Computed properties of ReFe (Pmma)

ReFe was built from MnFe (Pmma) by replacing Mn by Re.

Method
We optimised the atoms and lattice with plane-wave PBEsol in our DFT code, keeping the symmetry. We then ran the hybrid HSE06 (our DFT code) and mBEEF (VASP) on the result. For comparison we relaxed it with the machine-learned potential PET-OMat-S.

Computing times, on virtual CPUs of a shared AMD EPYC server
Method | k-points | One run
PBEsol (our DFT code) | 10×15×9 | 38 s on 1 CPU
r2SCAN (Quantum ESPRESSO) | 10×15×9 | not given
mBEEF (VASP) | 10×15×9 | not given
HSE06 (our DFT code) | 8×12×7 | 39 s on 4 CPUs
HSE12 (our DFT code) | 8×12×7 | 46 s on 4 CPUs
RPA@r2SCAN (VASP) | n/a | not given
PET-OMat-S | n/a | under 1 s on 1 CPU
PBEsol+DMFT (w2dynamics) | 20×12×12 | not given
One run is the wall time to compute the 4-atom cell from scratch, at fixed geometry with those k-points, plus any analysis of its bands, orbitals and charges, which differs between methods. The RPA's time for a cell covers about twenty starts of its program, on the primitive cell and several k-meshes, which count as one run. DMFT's k-points and times are for primitive cells, which can have fewer atoms, and one run covers its bands and all the iterations of its loop.

The properties listed below are for a state with no moment on Fe. The Fermi velocity is from interpolated bands, which at times puts it 10 to 20% too low. HSE06 tends to make a metal's bands too wide and its moments too large, so a GGA is often nearer to measurement. mBEEF is a meta-GGA that was fitted to molecules, solids and adsorption together. The density of states is a broadened average over interpolated bands, and can be 20% or more from the value at the Fermi level itself. A review of the runs doubts the formation energy from mBEEF (VASP), as a missing or small moment may come from starting with too little spin, or none.

Properties
Formation energy (eV/atom): PBEsol gives −0.076, PET-OMat-S gives −0.021
Volume per atom (Å³): PBEsol gives 12.19, PET-OMat-S gives 12.71
Bulk modulus (GPa): PBEsol gives 359, PET-OMat-S gives 272
Density of states at E_F (states/eV per atom): PBEsol gives 0.99, HSE06 gives 0.63, mBEEF gives 0.89
Shear modulus (GPa): PBEsol gives 187, PET-OMat-S gives 104
Debye temperature from elasticity (K): PBEsol gives 485, PET-OMat-S gives 368
Highest phonon at Γ (cm⁻¹): PBEsol gives 273, PET-OMat-S gives 246
Mean Fermi velocity (10⁵ m/s): PBEsol gives 3.8, HSE06 gives 5.4, mBEEF gives 4.0

It has no band gap in PBEsol, and the states at the Fermi level are mainly Fe d and Re d. It has none in HSE06 or HSE12 either. LDA in the program GPAW has no result, as it didn't converge within the allowed steps. Dynamical mean-field theory (PBEsol+DMFT in w2dynamics; U = 6.6 eV and J = 0.82 eV on Fe d) describes the paramagnet at 600 K. Such results depend on U and J. The paramagnet is a Fermi liquid. It has a mass enhancement of 1.3 and no large unscreened d moment.

Stability
At 0 K, PBEsol finds no imaginary vibration at the zone centre. The RPA's numerical error is about 5 meV per atom in a crystal with a clear gap and 15 in one without, or at times three times that, so it doesn't resolve smaller differences. Its formation energies count from magnetic elements whose own energies can be 0.1 to 0.2 eV per atom off. In RPA@r2SCAN (VASP), at the PBEsol geometry and so with some strain energy, this crystal's formation energy from the elements is 0.043 eV/atom.

Structure
The crystal is orthorhombic (Pmma). Its primitive cell in POSCAR format:
ReFe
1.0
4.1602 0 0
0 2.628 0
0 0 4.4589
Re Fe
2 2
Direct
0.75 0 0.1806
0.25 0 0.8194
0.75 0.5 0.6704
0.25 0.5 0.3296